Crystal record: ZrW2S8 (P-3m1)

This crystal was derived from HfW2O8 (P-3m1) by replacing O by S, then replacing Hf by Sn, then replacing Sn by Zr.

How was it computed?
rev-vdW-DF2: plane-wave DFT (VASP), gave the structure
HSE06+D3(BJ): hybrid DFT (VASP), at the rev-vdW-DF2 geometry
r2SCAN+D3(BJ): meta-GGA DFT (GPAW), relaxed for itself

Computing times, on virtual CPUs of a shared Intel Xeon server
Method | k-points | One run
rev-vdW-DF2 (VASP) | 5×5×5 | not given
r2SCAN+D3(BJ) (GPAW) | 5×5×5 | 9 min on 8 CPUs
MS1 (VASP) | 5×5×5 | not given
HSEsol (VASP) | 3×3×3 | not given
HSE06+D3(BJ) (VASP) | 6×6×6 | not given
One run is the wall time to compute the 11-atom cell from scratch, at fixed geometry with those k-points, plus any analysis of its bands, orbitals and charges, which differs between methods. HSE06+D3(BJ) (VASP) takes its exact exchange from every second k-point along each axis.

A machine-learned potential finds that this structure, once disturbed, distorts and gains at least 45 meV per atom. Spin-orbit coupling is left out of the properties listed below, though the crystal holds W. The formation energy's elemental references include the S8 molecule.

Where are the atoms?
The crystal is trigonal (P-3m1). Its primitive cell in POSCAR format:
ZrW2S8
1.0
7.2518 0 0
-3.6259 6.2802 0
0 0 6.1054
S Zr W
8 1 2
Direct
0.3333 0.6667 0.6886
0.6667 0.3333 0.3114
0.1624 0.8376 0.2457
0.8376 0.1624 0.7543
0.1624 0.3249 0.2457
0.8376 0.6751 0.7543
0.6751 0.8376 0.2457
0.3249 0.1624 0.7543
0 0 0
0.3333 0.6667 0.3392
0.6667 0.3333 0.6608

What does the calculation predict?
Property | Method and value
Band gap (eV) | rev-vdW-DF2 gives 0.72, HSE06+D3(BJ) gives 1.27, r2SCAN+D3(BJ) gives 0.93
Formation energy (eV/atom) | rev-vdW-DF2 gives −0.603, r2SCAN+D3(BJ) gives −0.720
Volume per atom (Å³) | rev-vdW-DF2 gives 25.28, r2SCAN+D3(BJ) gives 25.41
Harmonic-mean electron mass (m_e) | rev-vdW-DF2 gives 0.852

In rev-vdW-DF2 the gap is direct; the valence edge is mainly S p; the conduction edge is mainly Zr d, S p and W d. Local-orbital vdW-DF2 in the program SIESTA disagrees on the volume per atom, giving 28.36 Å³.